Relaxed structures: SrMg11Pt

In SrMg11Pt, one Sr atom in 4 was replaced by Ca, Ba or La. All runs used one cell of 52 atoms, in which the atoms and the lattice relaxed.

SrMg11Pt (C2/m), relaxed in r2SCAN:
{"group": "C2/m", "cell": {"a": 5.722, "b": 14.378, "c": 7.767, "beta": 110.38}, "sites": [["Mg", "2c", 0, 0, 0.5], ["Mg", "4e", 0.25, 0.25, 0], ["Mg", "8j", 0.0978, 0.3949, 0.2286], ["Mg", "8j", 0.1937, 0.1699, 0.3637], ["Pt", "2d", 0, 0.5, 0.5], ["Sr", "2a", 0, 0, 0]]}

SrMg11Pt (C2/m), relaxed in PBEsol:
{"group": "C2/m", "cell": {"a": 5.709, "b": 14.322, "c": 7.722, "beta": 110.4}, "sites": [["Mg", "2c", 0, 0, 0.5], ["Mg", "4e", 0.25, 0.25, 0], ["Mg", "8j", 0.0971, 0.3954, 0.2267], ["Mg", "8j", 0.1942, 0.1692, 0.3634], ["Pt", "2d", 0, 0.5, 0.5], ["Sr", "2a", 0, 0, 0]]}

SrMg11Pt (C2/m), relaxed in HSE06:
{"group": "C2/m", "cell": {"a": 5.744, "b": 14.409, "c": 7.79, "beta": 110.37}, "sites": [["Mg", "2c", 0, 0, 0.5], ["Mg", "4e", 0.25, 0.25, 0], ["Mg", "8j", 0.0969, 0.3951, 0.2283], ["Mg", "8j", 0.1948, 0.1693, 0.3636], ["Pt", "2d", 0, 0.5, 0.5], ["Sr", "2a", 0, 0, 0]]}

SrMg11Pt (C2/m), relaxed in HSEsol:
{"group": "C2/m", "cell": {"a": 5.71, "b": 14.326, "c": 7.737, "beta": 110.4}, "sites": [["Mg", "2c", 0, 0, 0.5], ["Mg", "4e", 0.25, 0.25, 0], ["Mg", "8j", 0.0964, 0.3954, 0.2276], ["Mg", "8j", 0.1954, 0.1689, 0.3638], ["Pt", "2d", 0, 0.5, 0.5], ["Sr", "2a", 0, 0, 0]]}

Ca substituting for Sr in SrMg11Pt (C2/m), 1 in 4, relaxed in r2SCAN:
{"group": "C2/m", "cell": {"a": 18.298, "b": 14.352, "c": 11.438, "beta": 127.53}, "sites": [["Ca", "2a", 0, 0, 0], ["Mg", "4i", 0.2491, 0, 0.6241], ["Mg", "4i", 0.2498, 0, 0.1247], ["Mg", "8j", 0.0001, 0.2501, 0.8752], ["Mg", "8j", 0.0004, 0.2498, 0.3752], ["Mg", "8j", 0.1128, 0.1041, 0.3529], ["Mg", "8j", 0.1128, 0.1045, 0.8563], ["Mg", "8j", 0.1142, 0.3947, 0.6064], ["Mg", "8j", 0.1143, 0.3951, 0.1063], ["Mg", "8j", 0.1805, 0.1686, 0.186], ["Mg", "8j", 0.1819, 0.1701, 0.6889], ["Mg", "8j", 0.1821, 0.3303, 0.9382], ["Mg", "8j", 0.1822, 0.3303, 0.4385], ["Pt", "4i", 0.249, 0, 0.8742], ["Pt", "4i", 0.2499, 0, 0.3745], ["Sr", "2c", 0, 0, 0.5], ["Sr", "4i", 0.0003, 0.5, 0.2505]]}

Ca substituting for Sr in SrMg11Pt (C2/m), 1 in 4, relaxed in PBEsol:
{"group": "C2/m", "cell": {"a": 18.211, "b": 14.301, "c": 11.408, "beta": 127.58}, "sites": [["Ca", "2a", 0, 0, 0], ["Mg", "4i", 0.2491, 0, 0.6241], ["Mg", "4i", 0.2499, 0, 0.1247], ["Mg", "8j", 0, 0.2502, 0.8752], ["Mg", "8j", 0.0004, 0.2498, 0.3753], ["Mg", "8j", 0.112, 0.1037, 0.3523], ["Mg", "8j", 0.1121, 0.1041, 0.8555], ["Mg", "8j", 0.1133, 0.3953, 0.6056], ["Mg", "8j", 0.1134, 0.3956, 0.1055], ["Mg", "8j", 0.1804, 0.168, 0.1861], ["Mg", "8j", 0.1817, 0.1694, 0.6889], ["Mg", "8j", 0.1819, 0.331, 0.9383], ["Mg", "8j", 0.1821, 0.331, 0.4386], ["Pt", "4i", 0.2491, 0, 0.8741], ["Pt", "4i", 0.2499, 0, 0.3743], ["Sr", "2c", 0, 0, 0.5], ["Sr", "4i", 0.0003, 0.5, 0.2504]]}

Ca substituting for Sr in SrMg11Pt (C2/m), 1 in 4, relaxed in HSE06:
{"group": "C2/m", "cell": {"a": 18.357, "b": 14.384, "c": 11.484, "beta": 127.55}, "sites": [["Ca", "2a", 0, 0, 0], ["Mg", "4i", 0.2492, 0, 0.6239], ["Mg", "4i", 0.2499, 0, 0.1245], ["Mg", "8j", 0.0001, 0.2502, 0.8752], ["Mg", "8j", 0.0004, 0.2498, 0.3753], ["Mg", "8j", 0.1127, 0.104, 0.3525], ["Mg", "8j", 0.1127, 0.1044, 0.8556], ["Mg", "8j", 0.114, 0.395, 0.6059], ["Mg", "8j", 0.1141, 0.3953, 0.1059], ["Mg", "8j", 0.1806, 0.1681, 0.1865], ["Mg", "8j", 0.1818, 0.1693, 0.6893], ["Mg", "8j", 0.1821, 0.331, 0.9389], ["Mg", "8j", 0.1822, 0.331, 0.4392], ["Pt", "4i", 0.2489, 0, 0.8739], ["Pt", "4i", 0.2496, 0, 0.3738], ["Sr", "2c", 0, 0, 0.5], ["Sr", "4i", 0.0003, 0.5, 0.2505]]}

Ba substituting for Sr in SrMg11Pt (C2/m), 1 in 4, relaxed in r2SCAN:
{"group": "C2/m", "cell": {"a": 18.348, "b": 14.408, "c": 11.446, "beta": 127.14}, "sites": [["Ba", "2a", 0, 0, 0], ["Mg", "4i", 0.2494, 0.5, 0.3737], ["Mg", "4i", 0.2495, 0.5, 0.8738], ["Mg", "8j", 0.0002, 0.2498, 0.6252], ["Mg", "8j", 0.0004, 0.2503, 0.1257], ["Mg", "8j", 0.1144, 0.3948, 0.6054], ["Mg", "8j", 0.1146, 0.3947, 0.1056], ["Mg", "8j", 0.1159, 0.1056, 0.8564], ["Mg", "8j", 0.1159, 0.1058, 0.3589], ["Mg", "8j", 0.1815, 0.3298, 0.9363], ["Mg", "8j", 0.1815, 0.33, 0.4366], ["Mg", "8j", 0.1818, 0.17, 0.6867], ["Mg", "8j", 0.1829, 0.171, 0.1891], ["Pt", "4i", 0.2483, 0.5, 0.6217], ["Pt", "4i", 0.249, 0.5, 0.1234], ["Sr", "2c", 0, 0, 0.5], ["Sr", "4i", 0, 0.5, 0.75]]}

Ba substituting for Sr in SrMg11Pt (C2/m), 1 in 4, relaxed in PBEsol:
{"group": "C2/m", "cell": {"a": 18.252, "b": 14.343, "c": 11.419, "beta": 127.23}, "sites": [["Ba", "2a", 0, 0, 0], ["Mg", "4i", 0.2494, 0.5, 0.3737], ["Mg", "4i", 0.2498, 0.5, 0.8739], ["Mg", "8j", 0.0002, 0.2498, 0.6251], ["Mg", "8j", 0.0004, 0.2501, 0.1256], ["Mg", "8j", 0.1134, 0.3954, 0.6047], ["Mg", "8j", 0.1135, 0.3952, 0.1047], ["Mg", "8j", 0.1146, 0.1049, 0.8555], ["Mg", "8j", 0.1147, 0.105, 0.3576], ["Mg", "8j", 0.1814, 0.3307, 0.4369], ["Mg", "8j", 0.1814, 0.3306, 0.9367], ["Mg", "8j", 0.1818, 0.1692, 0.6873], ["Mg", "8j", 0.1827, 0.17, 0.1894], ["Pt", "4i", 0.2483, 0.5, 0.6216], ["Pt", "4i", 0.2491, 0.5, 0.1235], ["Sr", "2c", 0, 0, 0.5], ["Sr", "4i", 0, 0.5, 0.2501]]}

Ba substituting for Sr in SrMg11Pt (C2/m), 1 in 4, relaxed in HSE06:
{"group": "C2/m", "cell": {"a": 18.398, "b": 14.44, "c": 11.487, "beta": 127.13}, "sites": [["Ba", "2a", 0, 0, 0], ["Mg", "4i", 0.2495, 0.5, 0.3734], ["Mg", "4i", 0.2498, 0.5, 0.8737], ["Mg", "8j", 0.0003, 0.2498, 0.6252], ["Mg", "8j", 0.0004, 0.25, 0.1256], ["Mg", "8j", 0.1143, 0.395, 0.6048], ["Mg", "8j", 0.1144, 0.3948, 0.1048], ["Mg", "8j", 0.1156, 0.1053, 0.8559], ["Mg", "8j", 0.1156, 0.1055, 0.3582], ["Mg", "8j", 0.1815, 0.3305, 0.9366], ["Mg", "8j", 0.1816, 0.3306, 0.4369], ["Mg", "8j", 0.1819, 0.1696, 0.6875], ["Mg", "8j", 0.1828, 0.1703, 0.1897], ["Pt", "4i", 0.2481, 0.5, 0.6209], ["Pt", "4i", 0.2489, 0.5, 0.123], ["Sr", "2c", 0, 0, 0.5], ["Sr", "4i", 0, 0.5, 0.2501]]}

La substituting for Sr in SrMg11Pt (C2/m), 1 in 4, relaxed in r2SCAN:
{"group": "C2/m", "cell": {"a": 18.248, "b": 14.376, "c": 11.434, "beta": 127.4}, "sites": [["La", "2a", 0, 0, 0], ["Mg", "4i", 0.2474, 0, 0.1251], ["Mg", "4i", 0.249, 0, 0.6258], ["Mg", "8j", 0.0002, 0.2477, 0.8759], ["Mg", "8j", 0.0002, 0.2499, 0.3751], ["Mg", "8j", 0.1127, 0.1037, 0.8572], ["Mg", "8j", 0.1132, 0.1039, 0.3534], ["Mg", "8j", 0.1138, 0.3947, 0.105], ["Mg", "8j", 0.1145, 0.3949, 0.606], ["Mg", "8j", 0.1799, 0.1686, 0.1855], ["Mg", "8j", 0.1821, 0.1706, 0.6897], ["Mg", "8j", 0.1823, 0.3305, 0.4375], ["Mg", "8j", 0.1824, 0.3307, 0.9375], ["Pt", "4i", 0.2483, 0.5, 0.6211], ["Pt", "4i", 0.2496, 0.5, 0.1234], ["Sr", "2c", 0, 0, 0.5], ["Sr", "4i", 0.0003, 0.5, 0.2503]]}

La substituting for Sr in SrMg11Pt (C2/m), 1 in 4, relaxed in PBEsol:
{"group": "C2/m", "cell": {"a": 18.167, "b": 14.31, "c": 11.405, "beta": 127.49}, "sites": [["La", "2a", 0, 0, 0], ["Mg", "4i", 0.2474, 0, 0.1247], ["Mg", "4i", 0.2489, 0, 0.6254], ["Mg", "8j", 0.0002, 0.2479, 0.876], ["Mg", "8j", 0.0003, 0.2499, 0.3752], ["Mg", "8j", 0.1117, 0.1031, 0.8563], ["Mg", "8j", 0.1122, 0.1034, 0.3522], ["Mg", "8j", 0.1131, 0.3953, 0.1046], ["Mg", "8j", 0.1137, 0.3954, 0.6055], ["Mg", "8j", 0.1797, 0.1677, 0.1855], ["Mg", "8j", 0.182, 0.1699, 0.69], ["Mg", "8j", 0.1822, 0.3314, 0.9379], ["Mg", "8j", 0.1822, 0.3312, 0.4379], ["Pt", "4i", 0.2489, 0.5, 0.6223], ["Pt", "4i", 0.25, 0.5, 0.124], ["Sr", "2c", 0, 0, 0.5], ["Sr", "4i", 0.0003, 0.5, 0.2503]]}

La substituting for Sr in SrMg11Pt (C2/m), 1 in 4, relaxed in HSE06:
{"group": "C2/m", "cell": {"a": 18.291, "b": 14.41, "c": 11.48, "beta": 127.44}, "sites": [["La", "2a", 0, 0, 0], ["Mg", "4i", 0.2469, 0, 0.1253], ["Mg", "4i", 0.2486, 0, 0.6261], ["Mg", "8j", 0.0002, 0.2475, 0.876], ["Mg", "8j", 0.0003, 0.2498, 0.3751], ["Mg", "8j", 0.1122, 0.1031, 0.857], ["Mg", "8j", 0.1129, 0.1035, 0.3525], ["Mg", "8j", 0.1137, 0.3949, 0.1042], ["Mg", "8j", 0.1143, 0.3951, 0.6053], ["Mg", "8j", 0.1797, 0.1678, 0.1857], ["Mg", "8j", 0.1822, 0.1701, 0.6911], ["Mg", "8j", 0.1825, 0.3313, 0.4379], ["Mg", "8j", 0.1825, 0.3315, 0.9379], ["Pt", "4i", 0.2479, 0.5, 0.6201], ["Pt", "4i", 0.2496, 0.5, 0.1231], ["Sr", "2c", 0, 0, 0.5], ["Sr", "4i", 0.0004, 0.5, 0.2504]]}

La substituting for Sr in SrMg11Pt (C2/m), 1 in 4, relaxed in HSEsol:
{"group": "C2/m", "cell": {"a": 18.174, "b": 14.327, "c": 11.412, "beta": 127.49}, "sites": [["La", "2a", 0, 0, 0], ["Mg", "4i", 0.2469, 0, 0.1252], ["Mg", "4i", 0.2486, 0, 0.626], ["Mg", "8j", 0.0002, 0.2475, 0.8761], ["Mg", "8j", 0.0003, 0.2498, 0.3752], ["Mg", "8j", 0.1119, 0.1029, 0.8566], ["Mg", "8j", 0.1126, 0.1032, 0.3521], ["Mg", "8j", 0.1133, 0.3952, 0.1039], ["Mg", "8j", 0.114, 0.3954, 0.6049], ["Mg", "8j", 0.1798, 0.1674, 0.1861], ["Mg", "8j", 0.1822, 0.1696, 0.6913], ["Mg", "8j", 0.1825, 0.3316, 0.4382], ["Mg", "8j", 0.1825, 0.3319, 0.9382], ["Pt", "4i", 0.2481, 0.5, 0.6204], ["Pt", "4i", 0.2496, 0.5, 0.1231], ["Sr", "2c", 0, 0, 0.5], ["Sr", "4i", 0.0004, 0.5, 0.2504]]}
